Relaxed structures from a DFT study of S on F's site in AlF3 (R-3c)

They can include metastable forms and reference structures, such as a clean host or a free molecule. Learned potentials proposed many of the starting structures, and made any amorphous part.

A periodic cell (Al16F47S, charge +4, net moment 1 μB), relaxed in HSE06:
64
Lattice="-4.884 -8.4593 0 -9.768 0 0 -4.884 -2.8198 -8.323" pbc="T T T"
Al -9.814 -11.243 -8.315
F -11.396 -8.233 -7.489
F -13.636 -7.192 -7.476
F -11.608 -5.772 -7.486
F -14.257 -9.831 -7.373
F -8.818 -7.436 -7.364
F -6.942 -5.674 -7.283
F -13.582 -3.864 -7.29
F -8.777 -3.878 -7.289
F -6.299 -3.179 -7.28
F -9.321 -9.85 -7.159
F -16.094 -8.177 -7.204
F -11.236 -3.163 -7.158
Al -10.066 -8.352 -6.435
Al -14.454 -8.282 -6.45
Al -12.155 -4.56 -6.435
Al -7.342 -4.245 -6.216
S -17.177 -9.998 -5.803
F -13.25 -8.809 -5.316
F -10.23 -7.039 -5.318
F -13.223 -5.315 -5.307
F -15.792 -9.782 -5.19
F -10.784 -9.44 -5.237
F -8.091 -8.774 -5.188
F -15.025 -7.11 -5.249
F -8.381 -5.321 -5.238
F -10.885 -4.587 -5.21
F -5.889 -4.6 -5.242
F -7.761 -2.804 -5.246
Al -12.277 -9.859 -4.21
Al -9.774 -5.697 -4.191
Al -14.628 -5.626 -4.208
F -8.716 -6.843 -3.222
F -6.288 -5.937 -3.181
F -9.32 -4.312 -3.168
F -4.403 -4.143 -3.23
F -6.398 -2.478 -3.192
F -8.896 -1.757 -3.216
F -11.896 -8.49 -3.141
F -13.637 -6.646 -3.14
F -11.153 -6.055 -3.13
F -6.78 -8.503 -2.987
F -11.297 -2.599 -3.007
F -3.908 -1.664 -3.038
Al -7.27 -6.961 -2.186
Al -9.722 -2.944 -2.183
Al -5.019 -2.83 -2.204
Al -12.23 -7.063 -2.113
Al -2.455 -1.435 -2.053
F -7.908 -5.656 -1.182
F -5.842 -4.026 -1.196
F -8.279 -3.042 -1.168
F -8.218 -8.462 -1.136
F -12.58 -5.601 -1.057
F -3.254 -2.891 -1.13
F -10.544 -1.381 -1.119
F -13.316 -8.096 -1.038
F -10.798 -7.501 -1.047
F -5.959 -7.303 -0.967
F -10.683 -3.905 -0.977
F -5.37 -1.514 -0.993
Al -7.338 -4.249 -0.263
Al -12.169 -4.243 -0.001
Al -4.913 -0.062 -0.009

A periodic cell (Al16F47S, charge +3), relaxed in HSE06:
64
Lattice="-4.884 -8.4593 0 -9.768 0 0 -4.884 -2.8198 -8.323" pbc="T T T"
F -6.31 -3.181 -7.383
F -14.252 -9.878 -7.306
F -11.123 -8.19 -7.329
F -16.03 -8.068 -7.281
F -11.589 -5.772 -7.275
F -6.969 -5.632 -7.332
F -13.715 -3.842 -7.267
F -11.215 -3.178 -7.31
F -8.729 -7.488 -7.249
F -13.546 -7.372 -7.181
F -8.816 -3.894 -7.225
F -9.228 -10.099 -7.062
Al -14.633 -8.471 -6.255
Al -11.611 -4.449 -6.267
Al -7.35 -4.273 -6.249
Al -9.813 -8.266 -6.124
S -3.997 -2.892 -5.904
F -15.76 -9.552 -5.253
F -13.027 -4.71 -5.276
F -5.866 -4.707 -5.28
F -10.77 -9.41 -5.181
F -13.27 -8.888 -5.186
F -10.253 -6.864 -5.204
F -7.624 -2.85 -5.216
F -8.364 -8.805 -5.111
F -15.01 -7.07 -5.148
F -8.271 -5.356 -5.138
F -10.5 -4.367 -5.029
Al -5.059 -5.7 -4.051
Al -7.33 -1.419 -4.146
Al -7.2 -9.675 -3.993
Al -9.651 -5.638 -4.018
F -13.624 -6.63 -3.161
F -4.53 -4.257 -3.178
F -11.14 -2.513 -3.235
F -3.755 -1.881 -3.232
F -11.852 -8.435 -3.125
F -8.802 -6.871 -3.097
F -11.168 -5.934 -3.109
F -6.478 -5.911 -3.08
F -6.248 -2.424 -3.14
F -8.723 -1.823 -3.098
F -6.756 -8.364 -2.99
F -9.169 -4.31 -2.978
Al -12.195 -7.029 -2.097
Al -9.727 -2.887 -2.084
Al -4.889 -2.86 -2.08
Al -7.411 -6.984 -2.015
F -10.291 -1.435 -1.157
F -10.785 -7.445 -1.061
F -10.793 -3.894 -1.082
F -5.96 -3.936 -1.102
F -3.488 -3.243 -1.061
F -5.229 -1.427 -1.052
F -8.253 -8.168 -1.004
F -13.33 -8.095 -1.043
F -5.923 -7.155 -0.996
F -12.62 -5.688 -1.01
F -7.92 -5.642 -1.003
F -8.365 -3.099 -0.899
Al -5.092 -8.465 -0.292
Al -9.718 -8.449 -0.046
Al -12.194 -4.254 -0.019
Al -7.336 -4.299 -0.025

A periodic cell (Al16F47S, charge +1), relaxed in HSE06:
64
Lattice="-4.884 -8.4593 0 -9.768 0 0 -4.884 -2.8198 -8.323" pbc="T T T"
F -13.587 -4.159 -7.598
F -11.067 -8.196 -7.357
F -14.258 -9.881 -7.269
F -16.021 -8.076 -7.32
F -8.714 -7.483 -7.26
F -11.648 -5.747 -7.326
F -6.918 -5.64 -7.306
F -8.694 -3.84 -7.303
F -11.205 -3.207 -7.287
F -13.55 -7.422 -7.24
F -6.168 -3.211 -7.237
F -8.921 -10.172 -6.822
Al -12.205 -4.381 -6.381
Al -14.644 -8.461 -6.244
Al -7.317 -4.245 -6.239
Al -9.785 -8.276 -6.122
S -3.715 -2.687 -5.415
F -15.776 -9.49 -5.257
F -13.229 -5.402 -5.285
F -8.415 -5.274 -5.259
F -10.789 -9.412 -5.215
F -13.259 -8.842 -5.176
F -15.072 -7.088 -5.165
F -10.33 -6.912 -5.208
F -5.949 -4.673 -5.172
F -10.887 -4.506 -5.163
F -7.663 -2.812 -5.212
F -8.383 -8.505 -5.018
Al -12.205 -9.859 -4.152
Al -14.638 -5.667 -4.155
Al -7.331 -9.692 -4.078
Al -9.791 -5.583 -4.149
F -11.213 -2.488 -3.254
F -9.315 -4.203 -3.172
F -4.382 -4.16 -3.216
F -6.238 -2.42 -3.154
F -11.811 -8.445 -3.11
F -13.608 -6.678 -3.11
F -8.712 -6.654 -3.145
F -11.169 -5.952 -3.068
F -8.733 -1.771 -3.109
F -6.772 -8.387 -3.048
F -6.242 -5.953 -3.024
F -3.787 -1.626 -2.925
Al -12.193 -7.036 -2.07
Al -9.785 -2.856 -2.145
Al -4.866 -2.804 -2.067
Al -7.309 -7.015 -2.045
F -10.32 -1.447 -1.189
F -8.34 -8.099 -1.057
F -10.812 -3.894 -1.117
F -5.915 -3.929 -1.137
F -8.373 -3.216 -1.051
F -13.259 -8.081 -1.016
F -10.792 -7.416 -1.026
F -12.631 -5.663 -1.008
F -7.772 -5.666 -1.012
F -3.49 -3.214 -1.007
F -5.315 -1.441 -0.987
F -5.877 -7.381 -0.897
Al -9.781 -0.193 -0.128
Al -7.301 -4.275 -0.041
Al -12.187 -4.237 -0.015
Al -4.877 -0.003 -0.001

A periodic cell (Al16F47S, net moment 1 μB), relaxed in HSE06:
64
Lattice="-4.884 -8.4593 0 -9.768 0 0 -4.884 -2.8198 -8.323" pbc="T T T"
Al -9.766 -2.829 -8.308
F -13.582 -4.067 -7.528
F -14.251 -9.88 -7.265
F -9.302 -9.873 -7.285
F -11.168 -8.15 -7.334
F -16.061 -8.11 -7.294
F -13.615 -7.413 -7.269
F -8.745 -7.393 -7.301
F -11.693 -5.721 -7.327
F -6.9 -5.648 -7.284
F -8.709 -3.864 -7.284
F -11.185 -3.2 -7.266
F -6.237 -3.205 -7.259
Al -12.205 -4.37 -6.334
Al -14.655 -8.468 -6.232
Al -9.752 -8.425 -6.249
Al -7.299 -4.241 -6.239
F -13.215 -5.503 -5.275
F -15.704 -9.515 -5.206
F -10.788 -9.454 -5.219
F -13.238 -8.825 -5.189
F -15.101 -7.095 -5.166
F -10.221 -7.007 -5.24
F -8.353 -5.278 -5.216
F -10.818 -4.586 -5.199
F -5.904 -4.647 -5.186
S -13.332 -2.819 -5.2
F -7.677 -2.821 -5.203
F -8.331 -8.598 -5.13
Al -12.184 -9.861 -4.167
Al -14.635 -5.676 -4.156
Al -9.772 -5.635 -4.173
Al -7.323 -9.733 -4.072
F -11.786 -8.455 -3.121
F -6.809 -8.383 -3.078
F -13.63 -6.711 -3.104
F -8.731 -6.692 -3.137
F -11.179 -5.992 -3.112
F -6.283 -5.953 -3.072
F -9.366 -4.224 -3.14
F -4.42 -4.23 -3.119
F -11.185 -2.444 -3.14
F -6.236 -2.437 -3.146
F -8.71 -1.78 -3.123
F -3.815 -1.577 -2.877
Al -12.192 -7.049 -2.079
Al -7.32 -7.019 -2.054
Al -9.766 -2.814 -2.098
Al -4.863 -2.8 -2.055
F -13.225 -8.098 -1.063
F -10.779 -3.869 -1.052
F -5.911 -3.913 -1.102
F -10.216 -1.378 -1.117
F -8.347 -8.094 -1.035
F -10.78 -7.413 -1.029
F -5.909 -7.368 -0.981
F -12.599 -5.641 -1.041
F -7.788 -5.641 -1.042
F -8.346 -3.188 -1.047
F -3.458 -3.185 -1.018
F -5.334 -1.445 -0.966
Al -7.32 -4.265 -0.029
Al -12.191 -4.233 -0.003
Al -9.746 -0.023 -0.026

A periodic cell (Al16F47S, charge -1), relaxed in HSE06:
64
Lattice="-4.884 -8.4593 0 -9.768 0 0 -4.884 -2.8198 -8.323" pbc="T T T"
Al -9.77 -2.838 -8.307
F -13.607 -4.114 -7.564
F -9.361 -9.781 -7.408
F -14.25 -9.882 -7.264
F -16.07 -8.113 -7.293
F -11.176 -8.109 -7.297
F -13.632 -7.428 -7.288
F -8.746 -7.358 -7.306
F -11.736 -5.685 -7.301
F -6.885 -5.645 -7.286
F -8.696 -3.868 -7.284
F -11.17 -3.211 -7.286
F -6.243 -3.195 -7.259
Al -12.255 -4.305 -6.277
Al -14.662 -8.47 -6.223
Al -9.72 -8.442 -6.244
Al -7.287 -4.242 -6.236
F -13.197 -5.59 -5.271
F -15.675 -9.512 -5.194
F -10.793 -9.445 -5.222
F -13.228 -8.823 -5.191
F -15.103 -7.093 -5.172
F -10.221 -7.007 -5.235
F -8.344 -5.279 -5.215
F -5.91 -4.657 -5.183
F -10.791 -4.588 -5.211
S -13.353 -2.819 -5.202
F -7.679 -2.821 -5.204
F -8.315 -8.513 -5.132
Al -12.171 -9.862 -4.17
Al -14.604 -5.66 -4.161
Al -9.779 -5.632 -4.182
Al -7.37 -9.797 -4.128
F -11.771 -8.46 -3.118
F -6.851 -8.417 -3.104
F -13.632 -6.746 -3.098
F -8.749 -6.675 -3.118
F -11.188 -5.99 -3.113
F -6.292 -5.993 -3.109
F -9.367 -4.222 -3.14
F -11.169 -2.432 -3.12
F -6.242 -2.449 -3.148
F -8.695 -1.777 -3.123
F -4.476 -4.322 -2.998
F -3.839 -1.531 -2.842
Al -12.192 -7.053 -2.079
Al -7.313 -7.043 -2.075
Al -9.769 -2.805 -2.099
Al -4.841 -2.8 -2.082
F -13.203 -8.112 -1.059
F -5.905 -3.867 -1.059
F -8.348 -3.2 -1.061
F -10.211 -1.376 -1.115
F -8.348 -8.082 -1.021
F -10.772 -7.406 -1.037
F -5.905 -7.415 -1.023
F -12.594 -5.641 -1.041
F -7.73 -5.641 -1.041
F -10.771 -3.876 -1.045
F -3.436 -3.17 -1.022
F -5.33 -1.446 -0.969
Al -12.191 -4.23 -0.004
Al -7.312 -4.239 -0.007
Al -9.725 -0.023 0

A periodic cell (Al16F47S, charge +4, net moment 1 μB), relaxed in DD-RSH-CAM:
64
Lattice="-4.884 -8.4593 0 -9.768 0 0 -4.884 -2.8198 -8.323" pbc="T T T"
Al -9.821 -11.237 -8.312
Al -17.036 -7.058 -8.31
Al -9.801 -2.895 -8.316
F -11.341 -8.158 -7.531
F -13.6 -7.287 -7.52
F -11.717 -5.769 -7.517
F -14.363 -9.818 -7.398
F -8.776 -7.533 -7.401
F -13.521 -3.806 -7.364
F -7.038 -5.68 -7.259
F -8.72 -3.784 -7.271
F -6.237 -3.272 -7.26
F -16.071 -8.095 -7.156
F -9.411 -9.871 -7.138
F -11.177 -3.226 -7.136
Al -10.066 -8.356 -6.463
Al -14.446 -8.279 -6.468
Al -12.156 -4.549 -6.464
Al -7.339 -4.244 -6.209
S -17.177 -10 -5.756
F -10.083 -7.058 -5.35
F -10.869 -9.34 -5.258
F -13.329 -8.924 -5.344
F -14.879 -7.081 -5.265
F -13.285 -5.144 -5.33
F -15.834 -9.741 -5.176
F -8.129 -8.84 -5.174
F -8.425 -5.221 -5.223
F -10.924 -4.721 -5.239
F -5.95 -4.687 -5.219
F -7.643 -2.81 -5.231
Al -12.299 -9.855 -4.216
Al -9.763 -5.721 -4.206
Al -14.61 -5.599 -4.211
F -12.053 -8.484 -3.154
F -8.635 -6.779 -3.244
F -13.538 -6.501 -3.157
F -6.19 -6.043 -3.164
F -9.458 -4.341 -3.155
F -4.502 -4.105 -3.232
F -6.355 -2.345 -3.174
F -8.879 -1.855 -3.234
F -11.075 -6.202 -3.149
F -11.296 -2.557 -2.956
F -3.883 -1.681 -2.975
F -6.822 -8.52 -2.946
Al -7.244 -6.977 -2.19
Al -9.747 -2.959 -2.186
Al -5.025 -2.797 -2.195
Al -12.224 -7.062 -2.114
Al -2.456 -1.43 -1.991
F -7.822 -5.659 -1.213
F -5.883 -3.95 -1.217
F -8.321 -3.118 -1.201
F -8.244 -8.476 -1.13
F -13.388 -7.979 -1.052
F -10.853 -7.616 -1.052
F -12.441 -5.597 -1.057
F -3.22 -2.9 -1.124
F -10.549 -1.357 -1.124
F -6.021 -7.357 -0.927
F -10.696 -3.829 -0.935
F -5.297 -1.54 -0.944
Al -7.34 -4.25 -0.294

A periodic cell (Al16F47S, charge +3), relaxed in DD-RSH-CAM:
64
Lattice="-4.884 -8.4593 0 -9.768 0 0 -4.884 -2.8198 -8.323" pbc="T T T"
F -11.033 -8.118 -7.383
F -6.287 -3.27 -7.43
F -14.423 -9.861 -7.324
F -15.945 -7.9 -7.263
F -11.64 -5.797 -7.306
F -7.128 -5.613 -7.34
F -13.731 -3.721 -7.279
F -11.189 -3.288 -7.276
F -8.64 -7.602 -7.221
F -13.454 -7.502 -7.177
F -8.778 -3.769 -7.163
F -9.341 -10.073 -7.005
Al -14.63 -8.465 -6.251
Al -11.589 -4.542 -6.246
Al -7.334 -4.263 -6.243
Al -9.806 -8.255 -6.132
S -4.047 -2.823 -5.94
F -15.848 -9.415 -5.256
F -10.144 -6.82 -5.26
F -5.865 -4.806 -5.339
F -13.016 -4.689 -5.343
F -10.857 -9.271 -5.193
F -13.356 -9.048 -5.196
F -7.435 -2.851 -5.209
F -8.456 -8.882 -5.053
F -14.837 -7.068 -5.126
F -8.275 -5.241 -5.085
F -10.531 -4.432 -4.995
Al -7.326 -1.416 -4.151
Al -5.038 -5.691 -4.062
Al -7.215 -9.675 -3.982
Al -9.637 -5.643 -4.01
F -11.066 -2.443 -3.283
F -4.649 -4.203 -3.245
F -3.677 -1.95 -3.168
F -12.036 -8.423 -3.143
F -8.744 -6.822 -3.12
F -13.586 -6.483 -3.103
F -11.114 -6.062 -3.124
F -6.41 -6.015 -3.093
F -6.149 -2.249 -3.136
F -8.631 -1.979 -3.105
F -6.849 -8.399 -2.95
F -9.277 -4.356 -2.92
Al -12.202 -7.034 -2.09
Al -9.729 -2.896 -2.09
Al -4.883 -2.851 -2.084
Al -7.409 -6.995 -2.015
F -6.037 -3.846 -1.16
F -10.181 -1.407 -1.229
F -10.856 -7.602 -1.08
F -10.877 -3.757 -1.089
F -3.575 -3.405 -1.063
F -8.334 -8.065 -0.983
F -13.384 -7.989 -1.02
F -5.982 -7.232 -0.983
F -12.451 -5.706 -0.975
F -7.83 -5.63 -1.045
F -5.103 -1.469 -0.988
F -8.441 -3.182 -0.867
Al -5.099 -8.488 -0.309
Al -9.741 -8.46 -0.021
Al -7.328 -4.308 -0.049
Al -12.194 -4.248 -0.011

A periodic cell (Al16F47S, charge +1), relaxed in DD-RSH-CAM:
64
Lattice="-4.884 -8.4593 0 -9.768 0 0 -4.884 -2.8198 -8.323" pbc="T T T"
F -13.524 -4.077 -7.642
F -10.999 -8.121 -7.37
F -14.392 -9.871 -7.286
F -15.942 -7.942 -7.319
F -11.742 -5.769 -7.312
F -7.05 -5.631 -7.31
F -8.613 -3.709 -7.306
F -11.142 -3.31 -7.278
F -8.635 -7.599 -7.24
F -13.479 -7.533 -7.215
F -6.091 -3.315 -7.244
F -8.96 -10.173 -6.765
Al -12.216 -4.391 -6.392
Al -14.647 -8.468 -6.237
Al -7.305 -4.236 -6.242
Al -9.772 -8.266 -6.117
S -3.703 -2.677 -5.427
F -15.853 -9.388 -5.27
F -10.229 -6.873 -5.253
F -13.287 -5.332 -5.303
F -8.476 -5.14 -5.261
F -10.832 -9.313 -5.213
F -13.327 -8.978 -5.176
F -5.994 -4.779 -5.186
F -7.511 -2.814 -5.211
F -14.956 -7.109 -5.139
F -10.962 -4.572 -5.142
F -8.451 -8.55 -4.963
Al -12.193 -9.865 -4.154
Al -14.639 -5.668 -4.154
Al -9.793 -5.573 -4.159
Al -7.338 -9.679 -4.064
F -11.14 -2.398 -3.284
F -8.646 -6.565 -3.18
F -4.502 -4.168 -3.207
F -11.94 -8.444 -3.122
F -13.543 -6.564 -3.109
F -11.099 -6.072 -3.077
F -9.431 -4.223 -3.145
F -6.164 -2.305 -3.149
F -8.648 -1.902 -3.107
F -6.861 -8.391 -3.023
F -6.188 -6.043 -3.022
F -3.712 -1.734 -2.901
Al -12.193 -7.039 -2.075
Al -7.317 -7.007 -2.051
Al -9.785 -2.858 -2.15
Al -4.868 -2.813 -2.06
F -10.216 -1.426 -1.238
F -8.42 -8 -1.082
F -10.893 -3.769 -1.124
F -5.998 -3.831 -1.144
F -13.334 -7.97 -1.025
F -10.866 -7.546 -1.035
F -12.484 -5.663 -1.008
F -7.684 -5.659 -1.022
F -8.456 -3.303 -1.012
F -3.571 -3.34 -0.992
F -5.195 -1.456 -0.965
F -5.955 -7.468 -0.886
Al -9.779 -0.197 -0.153
Al -7.307 -4.284 -0.035
Al -12.187 -4.238 -0.011
Al -4.879 -0.005 -0.001

A periodic cell (Al16F47S, net moment 1 μB), relaxed in DD-RSH-CAM:
64
Lattice="-4.884 -8.4593 0 -9.768 0 0 -4.884 -2.8198 -8.323" pbc="T T T"
Al -9.766 -2.832 -8.308
F -13.514 -3.98 -7.559
F -11.1 -8.067 -7.35
F -14.377 -9.874 -7.278
F -9.406 -9.888 -7.267
F -15.989 -7.99 -7.291
F -8.673 -7.511 -7.296
F -11.783 -5.732 -7.337
F -7.033 -5.645 -7.28
F -8.637 -3.741 -7.285
F -11.12 -3.305 -7.255
F -6.168 -3.317 -7.264
F -13.544 -7.515 -7.246
Al -12.211 -4.385 -6.351
Al -14.657 -8.474 -6.226
Al -9.749 -8.426 -6.247
Al -7.292 -4.236 -6.24
F -10.114 -6.984 -5.268
F -13.274 -5.445 -5.307
F -15.776 -9.426 -5.217
F -10.837 -9.353 -5.213
F -13.302 -8.95 -5.187
F -8.418 -5.152 -5.218
F -10.892 -4.676 -5.188
F -5.953 -4.748 -5.193
S -13.29 -2.825 -5.206
F -7.538 -2.821 -5.203
F -8.39 -8.656 -5.098
F -14.996 -7.117 -5.139
Al -12.176 -9.867 -4.165
Al -14.633 -5.676 -4.158
Al -9.773 -5.629 -4.179
Al -7.328 -9.717 -4.055
F -8.66 -6.588 -3.16
F -11.12 -2.339 -3.152
F -11.917 -8.459 -3.124
F -6.899 -8.371 -3.068
F -13.557 -6.591 -3.109
F -11.106 -6.113 -3.115
F -6.217 -6.037 -3.056
F -9.492 -4.23 -3.126
F -4.522 -4.215 -3.138
F -6.168 -2.327 -3.141
F -8.637 -1.903 -3.12
F -3.746 -1.663 -2.844
Al -12.19 -7.05 -2.081
Al -7.321 -7.011 -2.054
Al -9.766 -2.811 -2.097
Al -4.863 -2.805 -2.051
F -13.299 -7.979 -1.072
F -8.421 -8 -1.059
F -5.982 -3.826 -1.119
F -10.851 -3.745 -1.052
F -10.104 -1.363 -1.139
F -10.851 -7.537 -1.03
F -5.982 -7.456 -0.963
F -12.457 -5.641 -1.042
F -7.694 -5.641 -1.042
F -8.422 -3.281 -1.022
F -3.532 -3.303 -1.009
F -5.22 -1.46 -0.943
Al -7.321 -4.272 -0.029
Al -12.19 -4.232 -0.001
Al -9.747 -0.018 -0.031

A periodic cell (Al16F47S, charge -1), relaxed in DD-RSH-CAM:
64
Lattice="-4.884 -8.4593 0 -9.768 0 0 -4.884 -2.8198 -8.323" pbc="T T T"
Al -9.77 -2.838 -8.304
F -13.536 -4.02 -7.599
F -9.473 -9.811 -7.379
F -14.372 -9.877 -7.272
F -15.995 -7.998 -7.294
F -11.108 -8.025 -7.309
F -13.559 -7.53 -7.262
F -8.674 -7.486 -7.299
F -11.824 -5.697 -7.312
F -7.017 -5.644 -7.281
F -8.627 -3.746 -7.284
F -11.107 -3.315 -7.274
F -6.179 -3.308 -7.269
Al -12.254 -4.319 -6.297
Al -14.662 -8.475 -6.216
Al -9.72 -8.448 -6.239
Al -7.28 -4.236 -6.238
F -10.12 -6.987 -5.259
F -13.258 -5.529 -5.31
F -15.744 -9.422 -5.203
F -10.837 -9.35 -5.211
F -13.287 -8.942 -5.187
F -8.402 -5.159 -5.217
F -5.953 -4.751 -5.194
F -10.86 -4.679 -5.203
S -13.304 -2.83 -5.209
F -7.541 -2.821 -5.203
F -8.375 -8.57 -5.093
F -15.003 -7.113 -5.148
Al -12.164 -9.867 -4.167
Al -14.604 -5.654 -4.166
Al -9.779 -5.628 -4.189
Al -7.37 -9.783 -4.109
F -11.901 -8.46 -3.122
F -6.94 -8.406 -3.092
F -13.558 -6.617 -3.106
F -8.675 -6.573 -3.143
F -11.113 -6.106 -3.113
F -6.225 -6.077 -3.096
F -9.488 -4.227 -3.132
F -11.106 -2.33 -3.133
F -6.178 -2.336 -3.137
F -8.627 -1.898 -3.122
F -4.588 -4.292 -3.025
F -3.767 -1.623 -2.805
Al -12.19 -7.051 -2.082
Al -7.313 -7.034 -2.076
Al -9.77 -2.805 -2.102
Al -4.845 -2.803 -2.069
F -13.28 -7.994 -1.075
F -5.976 -3.781 -1.076
F -10.102 -1.368 -1.138
F -8.423 -7.984 -1.045
F -10.843 -7.523 -1.034
F -5.976 -7.501 -1.007
F -12.463 -5.64 -1.042
F -7.631 -5.641 -1.042
F -10.843 -3.758 -1.047
F -8.424 -3.297 -1.036
F -3.514 -3.288 -1.006
F -5.219 -1.454 -0.946
Al -12.19 -4.232 -0.001
Al -7.313 -4.248 -0.006
Al -9.729 -0.019 -0.013

A periodic cell (Al16F47S, charge +5), relaxed in HSE06:
64
Lattice="-4.884 -8.4593 0 -9.768 0 0 -4.884 -2.8198 -8.323" pbc="T T T"
F -14.276 -9.846 -7.281
F -16.113 -8.075 -7.296
F -8.827 -7.474 -7.29
F -11.714 -5.894 -7.286
F -7.066 -5.636 -7.26
F -6.243 -3.217 -7.33
F -13.57 -7.328 -7.203
F -8.819 -3.763 -7.224
F -11.717 -2.595 -7.228
F -9.261 -10.103 -7.132
F -11.248 -8.209 -7.083
F -13.338 -4.059 -6.7
Al -9.65 -8.6 -6.26
Al -14.784 -8.469 -6.274
Al -7.344 -4.229 -6.225
Al -12.183 -7.059 -5.973
S -12.402 -3.115 -6.004
F -11.311 -4.044 -5.553
F -13.045 -8.56 -5.274
F -5.84 -4.682 -5.298
F -15.75 -9.599 -5.211
F -10.516 -6.868 -5.211
F -8.561 -5.216 -5.196
F -7.622 -2.753 -5.227
F -10.667 -9.431 -5.067
F -8.259 -8.714 -5.147
F -15.124 -7.159 -5.117
F -13.048 -5.848 -5.073
Al -4.902 -5.682 -4.115
Al -7.263 -1.442 -4.078
Al -7.243 -9.499 -3.903
Al -9.691 -5.697 -3.942
F -4.338 -4.139 -3.348
F -8.832 -1.712 -3.263
F -11.297 -2.427 -3.211
F -3.826 -1.619 -3.158
F -11.86 -8.428 -3.094
F -8.704 -6.833 -3.121
F -11.198 -5.956 -3.08
F -6.384 -5.738 -3.126
F -9.442 -4.17 -3.146
F -6.281 -2.47 -3.057
F -6.606 -8.211 -3.008
F -13.762 -6.701 -2.936
Al -4.787 -2.804 -2.15
Al -7.247 -6.825 -2.061
Al -9.858 -2.72 -2.142
Al -12.244 -7.054 -2.008
F -5.816 -3.942 -1.152
F -10.29 -1.26 -1.165
F -8.077 -8.047 -1.053
F -7.909 -5.485 -1.084
F -3.42 -3.178 -1.123
F -8.37 -2.899 -1.105
F -10.737 -7.463 -1.025
F -12.594 -5.663 -0.981
F -10.76 -3.772 -1.02
F -5.194 -1.397 -1.007
F -13.255 -8.167 -0.922
F -5.862 -6.969 -0.939
Al -7.333 -4.027 -0.358
Al -9.504 -8.404 -0.171
Al -5.086 -8.305 -0.195
Al -2.461 -4.192 -0.029

A periodic cell (Al16F47S, charge +2, net moment 1 μB), relaxed in HSE06:
64
Lattice="-4.884 -8.4593 0 -9.768 0 0 -4.884 -2.8198 -8.323" pbc="T T T"
F -13.569 -4.047 -7.457
F -11.069 -8.191 -7.374
F -14.249 -9.866 -7.299
F -16.016 -8.063 -7.319
F -11.589 -5.765 -7.342
F -6.95 -5.634 -7.33
F -8.725 -3.836 -7.296
F -11.209 -3.186 -7.251
F -6.191 -3.23 -7.27
F -8.704 -7.487 -7.234
F -13.527 -7.396 -7.208
F -9.025 -10.166 -6.825
Al -12.089 -4.433 -6.39
Al -14.641 -8.463 -6.264
Al -7.345 -4.252 -6.251
Al -9.815 -8.233 -6.125
S -4.052 -2.694 -5.454
F -15.804 -9.536 -5.295
F -13.234 -5.261 -5.292
F -8.427 -5.271 -5.253
F -10.824 -9.34 -5.202
F -13.299 -8.868 -5.167
F -15.057 -7.107 -5.153
F -10.323 -6.878 -5.205
F -5.962 -4.717 -5.21
F -7.634 -2.812 -5.216
F -10.87 -4.474 -5.122
F -8.391 -8.67 -5.028
Al -14.669 -5.681 -4.152
Al -12.231 -9.853 -4.143
Al -9.768 -5.583 -4.112
Al -7.215 -9.657 -4.012
F -4.417 -4.134 -3.28
F -11.174 -2.505 -3.263
F -8.7 -6.707 -3.173
F -6.228 -2.392 -3.163
F -11.843 -8.434 -3.109
F -13.599 -6.639 -3.122
F -9.258 -4.234 -3.118
F -8.733 -1.791 -3.091
F -3.749 -1.721 -3.062
F -6.709 -8.364 -3.017
F -11.154 -5.946 -3.048
F -6.263 -5.937 -3.023
Al -12.198 -7.031 -2.067
Al -9.758 -2.882 -2.12
Al -4.885 -2.822 -2.069
Al -7.321 -6.992 -2.033
F -5.936 -3.945 -1.163
F -10.318 -1.469 -1.176
F -8.335 -8.12 -1.082
F -10.811 -3.906 -1.117
F -13.283 -8.089 -1.018
F -10.808 -7.434 -1.024
F -12.641 -5.673 -0.994
F -7.832 -5.653 -1.02
F -8.373 -3.169 -0.985
F -3.497 -3.235 -1.042
F -5.288 -1.44 -1.008
F -5.896 -7.354 -0.896
Al -9.82 -0.181 -0.165
Al -9.753 -8.453 -0.015
Al -7.306 -4.29 -0.048
Al -12.189 -4.242 -0.022

A periodic cell (Al16F47S, charge +5), relaxed in DD-RSH-CAM:
64
Lattice="-4.884 -8.4593 0 -9.768 0 0 -4.884 -2.8198 -8.323" pbc="T T T"
F -6.192 -3.324 -7.36
F -14.367 -9.832 -7.298
F -16.048 -7.946 -7.277
F -8.78 -7.565 -7.297
F -11.789 -5.914 -7.281
F -7.199 -5.626 -7.269
F -13.536 -7.381 -7.187
F -8.755 -3.664 -7.223
F -11.718 -2.678 -7.181
F -9.342 -10.112 -7.128
F -11.219 -8.162 -7.068
F -13.368 -4.035 -6.605
Al -9.658 -8.613 -6.27
Al -14.773 -8.459 -6.27
Al -7.337 -4.232 -6.226
Al -12.181 -7.081 -5.969
S -12.401 -3.139 -5.972
F -11.376 -4.082 -5.517
F -13.027 -8.572 -5.294
F -5.886 -4.782 -5.302
F -15.787 -9.535 -5.239
F -10.539 -6.813 -5.233
F -8.607 -5.125 -5.183
F -7.493 -2.754 -5.235
F -10.699 -9.343 -5.062
F -8.312 -8.765 -5.139
F -15.052 -7.191 -5.08
F -13.06 -5.897 -5.082
Al -14.664 -5.706 -4.106
Al -7.247 -1.431 -4.085
Al -9.705 -5.682 -3.958
Al -7.25 -9.496 -3.932
F -4.415 -4.146 -3.373
F -8.766 -1.811 -3.281
F -11.228 -2.339 -3.232
F -3.765 -1.703 -3.176
F -11.954 -8.435 -3.084
F -8.664 -6.73 -3.14
F -11.155 -6.058 -3.074
F -6.328 -5.795 -3.103
F -9.561 -4.186 -3.126
F -6.212 -2.367 -3.067
F -6.702 -8.214 -3.016
F -13.704 -6.628 -2.916
Al -4.776 -2.807 -2.164
Al -9.854 -2.709 -2.154
Al -7.245 -6.821 -2.071
Al -12.234 -7.061 -1.992
F -5.872 -3.842 -1.171
F -10.182 -1.228 -1.209
F -8.14 -7.955 -1.069
F -7.827 -5.481 -1.086
F -3.474 -3.3 -1.144
F -8.418 -2.98 -1.117
F -10.777 -7.561 -1.017
F -5.902 -7.042 -0.953
F -12.45 -5.668 -0.966
F -10.82 -3.655 -1.019
F -5.057 -1.401 -1.012
F -13.27 -8.077 -0.882
Al -7.343 -4.026 -0.357
Al -9.497 -8.389 -0.172
Al -5.085 -8.309 -0.195
Al -2.457 -4.187 -0.031
